Relaxed structures: Y3Ag2Si4

One point defect at a time was put into Y3Ag2Si4: Y vacancy (site 1 of 2); Ag vacancy; Si interstitial. The perfect cell has 27 atoms. Its lattice was held, and the atoms relaxed.

A neutral Y vacancy (site 1 of 2) in Y3Ag2Si4 (C2/m), 27-atom cell, relaxed in r2SCAN:
{"group": "C2/m", "cell": {"a": 10.729, "b": 12.721, "c": 8.211, "beta": 103.54}, "sites": [["Ag", "4i", 0.1194, 0.5, 0.288], ["Ag", "8j", 0.101, 0.1617, 0.2651], ["Si", "4i", 0.0721, 0, 0.4155], ["Si", "4i", 0.2204, 0.5, 0.0506], ["Si", "8j", 0.0541, 0.3321, 0.391], ["Si", "8j", 0.2121, 0.1666, 0.0384], ["Y", "4g", 0, 0.3382, 0], ["Y", "4i", 0.168, 0.5, 0.6786], ["Y", "8j", 0.167, 0.1731, 0.6664]]}

A neutral Y vacancy (site 1 of 2) in Y3Ag2Si4 (C2/m), 27-atom cell, relaxed in PBEsol:
{"group": "C2/m", "cell": {"a": 10.581, "b": 12.622, "c": 8.157, "beta": 104.55}, "sites": [["Ag", "4i", 0.1289, 0.5, 0.2978], ["Ag", "8j", 0.0837, 0.1588, 0.2488], ["Si", "4i", 0.0777, 0, 0.4222], ["Si", "4i", 0.2199, 0.5, 0.0518], ["Si", "8j", 0.0521, 0.3327, 0.3885], ["Si", "8j", 0.1982, 0.1662, 0.0239], ["Y", "4g", 0, 0.3448, 0], ["Y", "4i", 0.1704, 0.5, 0.6841], ["Y", "8j", 0.1732, 0.1808, 0.6589]]}

A neutral Ag vacancy in Y3Ag2Si4 (C2/m), 27-atom cell, relaxed in r2SCAN:
26
Lattice="1.9806 0 -7.9684 5.3642 -6.3604 0.039 -5.3642 -6.3604 -0.039" pbc="T T T"
Si -1.093 -8.442 -7.607
Si 4.258 -6.36 -7.554
Si -1.093 -4.278 -7.607
Ag 2.664 -10.599 -5.728
Ag 2.677 -6.36 -5.687
Ag 2.664 -2.122 -5.728
Y -0.406 -10.568 -5.369
Y -0.406 -2.153 -5.369
Y -0.4 -6.36 -5.326
Si -3.55 -6.36 -4.859
Si 1.8 -8.494 -4.793
Si 1.8 -4.227 -4.793
Si 0.126 -8.381 -3.114
Si 5.488 -6.36 -3.132
Si 0.126 -4.34 -3.114
Y -2.943 -8.418 -2.64
Y 2.28 -6.36 -2.568
Y -2.943 -4.302 -2.64
Ag -0.679 -10.58 -2.257
Ag -0.679 -2.14 -2.257
Si -2.178 -6.36 -0.499
Si 3.1 -8.499 -0.353
Si 3.1 -4.222 -0.353
Y -5.346 -6.36 -0.06
Y 0.008 -8.442 -0.031
Y 0.008 -4.279 -0.031

A neutral Ag vacancy in Y3Ag2Si4 (C2/m), 27-atom cell, relaxed in PBEsol:
26
Lattice="2.0297 0 -7.9003 5.2904 -6.3111 -0.0128 -5.2904 -6.3111 0.0128" pbc="T T T"
Si -1.002 -8.372 -7.506
Si 4.278 -6.311 -7.495
Si -1.002 -4.25 -7.506
Ag 2.7 -10.516 -5.679
Ag 2.7 -2.107 -5.679
Ag 2.715 -6.311 -5.628
Y -0.336 -10.484 -5.315
Y -0.333 -6.311 -5.281
Y -0.336 -2.138 -5.315
Si -3.459 -6.311 -4.78
Si 1.824 -8.426 -4.747
Si 1.824 -4.196 -4.747
Si 5.43 -6.311 -3.16
Si 0.135 -8.303 -3.077
Si 0.135 -4.319 -3.077
Y -2.897 -8.355 -2.581
Y -2.897 -4.267 -2.581
Y 2.263 -6.311 -2.546
Ag -0.669 -10.497 -2.245
Ag -0.669 -2.125 -2.245
Si -2.123 -6.311 -0.497
Si 3.061 -8.434 -0.389
Si 3.061 -4.188 -0.389
Y 0.015 -8.381 -0.025
Y -5.272 -6.311 -0.012
Y 0.015 -4.241 -0.025

A neutral Si interstitial in Y3Ag2Si4 (C2/m), 27-atom cell, relaxed in r2SCAN:
28
Lattice="1.9806 0 -7.9684 5.3642 -6.3604 0.039 -5.3642 -6.3604 -0.039" pbc="T T T"
Y -3.279 -6.35 -7.942
Y 2.086 -4.21 -7.903
Si -1.007 -8.46 -7.552
Si -1.084 -4.146 -7.551
Si 4.28 -6.413 -7.512
Ag 2.536 -10.403 -5.687
Ag 2.536 -6.516 -5.687
Si 0.722 -8.46 -5.643
Ag 2.809 -2.1 -5.633
Y -0.194 -2.1 -5.365
Y -0.477 -5.956 -5.294
Y 4.888 -4.604 -5.255
Si -3.428 -6.326 -4.767
Si 1.936 -4.233 -4.728
Si 2.669 -8.46 -4.063
Si 0.373 -8.46 -3.249
Si 5.663 -6.353 -2.984
Si 0.299 -4.206 -3.023
Y -2.935 -8.46 -2.504
Y 2.497 -6.171 -2.468
Y -2.867 -4.389 -2.507
Ag -0.704 -2.1 -2.272
Ag -0.561 -10.526 -2.227
Ag -0.561 -6.393 -2.227
Si -2.209 -6.281 -0.352
Si 3.24 -8.46 -0.275
Si 3.156 -4.279 -0.313
Y 0.145 -8.46 -0.125

A neutral Si interstitial in Y3Ag2Si4 (C2/m), 27-atom cell, relaxed in PBEsol:
28
Lattice="2.0297 0 -7.9003 5.2904 -6.3111 -0.0128 -5.2904 -6.3111 0.0128" pbc="T T T"
Y -3.164 -6.299 -7.815
Y 2.126 -4.178 -7.828
Si -0.95 -8.394 -7.479
Si 4.288 -6.36 -7.46
Si -1.003 -4.118 -7.447
Ag 2.545 -10.317 -5.65
Ag 2.545 -6.472 -5.65
Si 0.741 -8.394 -5.63
Ag 2.865 -2.083 -5.571
Y -0.123 -2.083 -5.313
Y -0.416 -5.903 -5.222
Y 4.875 -4.575 -5.235
Si -3.322 -6.276 -4.675
Si 1.969 -4.202 -4.688
Si 2.704 -8.394 -4.046
Si 0.389 -8.394 -3.225
Si 5.618 -6.311 -3
Si 0.327 -4.166 -2.988
Y 2.474 -6.143 -2.459
Y -2.862 -8.394 -2.448
Y -2.817 -4.335 -2.446
Ag -0.548 -10.452 -2.207
Ag -0.548 -6.337 -2.207
Ag -0.658 -2.083 -2.229
Si 3.187 -8.394 -0.325
Si -2.166 -6.227 -0.327
Si 3.124 -4.251 -0.34
Y 0.149 -8.394 -0.136
